Relaxed structures: NiAu3

In NiAu3, one Au atom in 24 (next to 12 Au) was replaced by Li, Cu or Ag. All runs used one cell of 32 atoms, in which the atoms and the lattice relaxed.

NiAu3 (P4/mmm), relaxed in r2SCAN:
{"group": "P4/mmm", "cell": {"a": 2.926, "c": 7.348}, "sites": [["Au", "1b", 0, 0, 0.5], ["Au", "2h", 0.5, 0.5, 0.2209], ["Ni", "1a", 0, 0, 0]]}

NiAu3 (P4/mmm), relaxed in PBEsol:
{"group": "P4/mmm", "cell": {"a": 2.892, "c": 7.326}, "sites": [["Au", "1b", 0, 0, 0.5], ["Au", "2h", 0.5, 0.5, 0.2227], ["Ni", "1a", 0, 0, 0]]}

NiAu3 (P4/mmm), relaxed in HSE06:
{"group": "P4/mmm", "cell": {"a": 2.948, "c": 7.242}, "sites": [["Au", "1b", 0, 0, 0.5], ["Au", "2h", 0.5, 0.5, 0.2214], ["Ni", "1a", 0, 0, 0]]}

Li substituting for Au (next to 12 Au) in NiAu3 (P4/mmm), 1 in 24, relaxed in r2SCAN:
{"group": "I4/mmm", "cell": {"a": 8.24, "c": 14.708}, "sites": [["Au", "2b", 0, 0, 0.5], ["Au", "4c", 0, 0.5, 0], ["Au", "8h", 0.2458, 0.2458, 0], ["Au", "16n", 0, 0.247, 0.1383], ["Au", "16n", 0, 0.2507, 0.361], ["Li", "2a", 0, 0, 0], ["Ni", "4d", 0, 0.5, 0.25], ["Ni", "4e", 0, 0, 0.2502], ["Ni", "8f", 0.25, 0.25, 0.25]]}

Li substituting for Au (next to 12 Au) in NiAu3 (P4/mmm), 1 in 24, relaxed in PBEsol:
{"group": "I4/mmm", "cell": {"a": 8.121, "c": 14.751}, "sites": [["Au", "2b", 0, 0, 0.5], ["Au", "4c", 0, 0.5, 0], ["Au", "8h", 0.2461, 0.2461, 0], ["Au", "16n", 0, 0.2473, 0.1374], ["Au", "16n", 0, 0.2506, 0.362], ["Li", "2a", 0, 0, 0], ["Ni", "4d", 0, 0.5, 0.25], ["Ni", "4e", 0, 0, 0.2502], ["Ni", "8f", 0.25, 0.25, 0.25]]}

Li substituting for Au (next to 12 Au) in NiAu3 (P4/mmm), 1 in 24, relaxed in HSE06:
{"group": "I4/mmm", "cell": {"a": 8.282, "c": 14.574}, "sites": [["Au", "2b", 0, 0, 0.5], ["Au", "4c", 0, 0.5, 0], ["Au", "8h", 0.247, 0.247, 0], ["Au", "16n", 0, 0.247, 0.1381], ["Au", "16n", 0, 0.2508, 0.3612], ["Li", "2a", 0, 0, 0], ["Ni", "4d", 0, 0.5, 0.25], ["Ni", "4e", 0, 0, 0.2504], ["Ni", "8f", 0.25, 0.25, 0.25]]}

Cu substituting for Au (next to 12 Au) in NiAu3 (P4/mmm), 1 in 24, relaxed in r2SCAN:
{"group": "I4/mmm", "cell": {"a": 8.233, "c": 14.693}, "sites": [["Au", "2b", 0, 0, 0.5], ["Au", "4c", 0, 0.5, 0], ["Au", "8h", 0.2449, 0.2449, 0], ["Au", "16n", 0, 0.2464, 0.138], ["Au", "16n", 0, 0.2508, 0.3612], ["Cu", "2a", 0, 0, 0], ["Ni", "4d", 0, 0.5, 0.25], ["Ni", "4e", 0, 0, 0.2509], ["Ni", "8f", 0.25, 0.25, 0.25]]}

Cu substituting for Au (next to 12 Au) in NiAu3 (P4/mmm), 1 in 24, relaxed in PBEsol:
{"group": "I4/mmm", "cell": {"a": 8.116, "c": 14.739}, "sites": [["Au", "2b", 0, 0, 0.5], ["Au", "4c", 0, 0.5, 0], ["Au", "8h", 0.2452, 0.2452, 0], ["Au", "16n", 0, 0.2467, 0.1371], ["Au", "16n", 0, 0.2508, 0.3622], ["Cu", "2a", 0, 0, 0], ["Ni", "4d", 0, 0.5, 0.25], ["Ni", "4e", 0, 0, 0.2508], ["Ni", "8f", 0.25, 0.25, 0.25]]}

Cu substituting for Au (next to 12 Au) in NiAu3 (P4/mmm), 1 in 24, relaxed in HSE06:
{"group": "I4/mmm", "cell": {"a": 8.267, "c": 14.596}, "sites": [["Au", "2b", 0, 0, 0.5], ["Au", "4c", 0, 0.5, 0], ["Au", "8h", 0.2463, 0.2463, 0], ["Au", "16n", 0, 0.2467, 0.1378], ["Au", "16n", 0, 0.2508, 0.3613], ["Cu", "2a", 0, 0, 0], ["Ni", "4d", 0, 0.5, 0.25], ["Ni", "4e", 0, 0, 0.2508], ["Ni", "8f", 0.25, 0.25, 0.25]]}

Ag substituting for Au (next to 12 Au) in NiAu3 (P4/mmm), 1 in 24, relaxed in r2SCAN:
{"group": "I4/mmm", "cell": {"a": 8.272, "c": 14.691}, "sites": [["Ag", "2a", 0, 0, 0], ["Au", "2b", 0, 0, 0.5], ["Au", "4c", 0, 0.5, 0], ["Au", "8h", 0.2493, 0.2493, 0], ["Au", "16n", 0, 0.2496, 0.1394], ["Au", "16n", 0, 0.25, 0.3605], ["Ni", "4d", 0, 0.5, 0.25], ["Ni", "4e", 0, 0, 0.2497], ["Ni", "8f", 0.25, 0.25, 0.25]]}

Ag substituting for Au (next to 12 Au) in NiAu3 (P4/mmm), 1 in 24, relaxed in PBEsol:
{"group": "I4/mmm", "cell": {"a": 8.172, "c": 14.667}, "sites": [["Ag", "2a", 0, 0, 0], ["Au", "2b", 0, 0, 0.5], ["Au", "4c", 0, 0.5, 0], ["Au", "8h", 0.2494, 0.2494, 0], ["Au", "16n", 0, 0.2496, 0.1384], ["Au", "16n", 0, 0.2501, 0.3614], ["Ni", "4d", 0, 0.5, 0.25], ["Ni", "4e", 0, 0, 0.2498], ["Ni", "8f", 0.25, 0.25, 0.25]]}

Ag substituting for Au (next to 12 Au) in NiAu3 (P4/mmm), 1 in 24, relaxed in HSE06:
{"group": "I4/mmm", "cell": {"a": 8.357, "c": 14.419}, "sites": [["Ag", "2a", 0, 0, 0], ["Au", "2b", 0, 0, 0.5], ["Au", "4c", 0, 0.5, 0], ["Au", "8h", 0.2497, 0.2497, 0], ["Au", "16n", 0, 0.2498, 0.1393], ["Au", "16n", 0, 0.2501, 0.3606], ["Ni", "4d", 0, 0.5, 0.25], ["Ni", "4e", 0, 0, 0.2498], ["Ni", "8f", 0.25, 0.25, 0.25]]}
